Crystal record: Pb2ZnSnSe4 (R-3m)

Pb2ZnSnSe4 was built from Pb2CdSnSe4 (R-3m; itself made from Pb3CdSe4 by substitution) by replacing Cd by Zn.

Method
HSE06: hybrid DFT (our DFT code), gave the structure
r2SCAN: meta-GGA DFT (our DFT code), relaxed for itself
PET-OMat-S: machine-learned potential, relaxed for itself
TASK: meta-GGA DFT (VASP), at the HSE06 geometry

Computing times, on virtual CPUs of a shared AMD EPYC server
Method | k-points | One run
HSE06 (our DFT code) | 10×10×10 | 94 s on 16 CPUs
r2SCAN (our DFT code) | 11×11×11 | 1.7 min on 2 CPUs
TASK (VASP) | 11×11×11 | not given
PET-OMat-S | n/a | under 1 s on 1 CPU
One run is the wall time to compute the 8-atom cell from scratch, at fixed geometry with those k-points, plus any analysis of its bands, orbitals and charges, which differs between methods.

A machine-learned potential finds that this structure, once disturbed, distorts and gains at least 33 meV per atom. Spin-orbit coupling is left out of the properties listed below, though the crystal holds Pb. TASK is a meta-GGA for band gaps, whose exchange depends strongly on the kinetic energy density, with LDA correlation.

Structure
The crystal is trigonal (R-3m). Its primitive cell in POSCAR format:
Pb2ZnSnSe4
1.0
2.0888 3.6179 0
-2.0888 3.6179 0
0 -2.412 13.7804
Se Zn Sn Pb
4 1 1 2
Direct
0.8758 0.8758 0.6275
0.6336 0.6336 0.9008
0.3664 0.3664 0.0992
0.1242 0.1242 0.3725
0 0 0
0.5 0.5 0.5
0.7457 0.7457 0.2372
0.2543 0.2543 0.7628

Properties
Method | Band gap (eV) | Formation energy (eV/atom) | Volume per atom (Å³) | Highest phonon at Γ (cm⁻¹)
HSE06 | 0.27 | −0.501 | 26.04 | n/a
r2SCAN | 0.11 | −0.534 | 26.04 | n/a
PET-OMat-S | n/a | −0.468 | 26.52 | 157
TASK | 0.67 | n/a | n/a | n/a

Stability
At 0 K, PBEsol in our DFT code finds no imaginary vibration at the zone centre, though PET-OMat-S finds it unstable, with imaginary vibration at the zone centre (down to 33i cm⁻¹).